Computed properties of PbTiTeO6 (P-6c2)

This crystal was built from BaGeTeO6 (P-6c2) by replacing Ba by Pb, then replacing Ge by Ti.

Structure relaxed by r2SCAN in the program VASP. Also run on that structure: the hybrid HSE06 (VASP). Relaxed separately: PBEsol (VASP).

Computing times, on virtual CPUs of a shared Intel Xeon server
Method | k-points | One run
r2SCAN (VASP) | 5×5×2 | 5.8 min on 1 CPU
PBEsol (VASP) | 5×5×2 | 4.1 min on 1 CPU
mBEEF (VASP) | 5×5×2 | 5.1 min on 2 CPUs
HSE06 (VASP) | 3×3×1 | 7.7 min on 4 CPUs
DSH (VASP) | 3×3×1 | 11 min on 4 CPUs
One run is the wall time to compute the 18-atom cell from scratch, at fixed geometry with those k-points, plus any analysis of its bands, orbitals and charges, which differs between methods. One run of DSH (VASP) leaves out the run for its permittivity.

Spin-orbit coupling is left out of the properties listed below, though the crystal holds Pb and Te. A static permittivity above about 25 can be sensitive to the pseudopotential for Ti. Programs then differ by 10 to 40%, and two that agree can share an error.

The crystal is hexagonal (P-6c2). Its primitive cell in fractional coordinates:
a, b, c = 5.212, 5.212, 10.799 Å; α, β, γ = 90°, 90°, 120°
O 0.9937 0.38 0.1
O 0.3863 0.0063 0.4
O 0.62 0.6137 0.1
O 0.9937 0.38 0.4
O 0.3863 0.0063 0.1
O 0.62 0.6137 0.4
O 0.62 0.0063 0.9
O 0.9937 0.6137 0.6
O 0.3863 0.38 0.9
O 0.62 0.0063 0.6
O 0.9937 0.6137 0.9
O 0.3863 0.38 0.6
Ti 0.3333 0.6667 0
Ti 0.3333 0.6667 0.5
Te 0.6667 0.3333 0
Te 0.6667 0.3333 0.5
Pb 0 0 0.25
Pb 0 0 0.75

Property | r2SCAN | HSE06 | PBEsol
Band gap (eV) | 1.98 | 2.88 | 1.39
Formation energy (eV/atom) | −1.987 | n/a | −1.861
Volume per atom (Å³) | 14.12 | n/a | 14.04
Mean static permittivity | n/a | n/a | 25.2

In r2SCAN the gap is direct; the valence edge is mainly O p and Pb s; the conduction edge is mainly Ti d. The hybrid DSH in the program VASP disagrees on the band gap, giving 3.81 eV. mBJ in the program VASP has no result, as it failed a test of convergence.

At 0 K, PBEsol finds no imaginary vibration at the zone centre.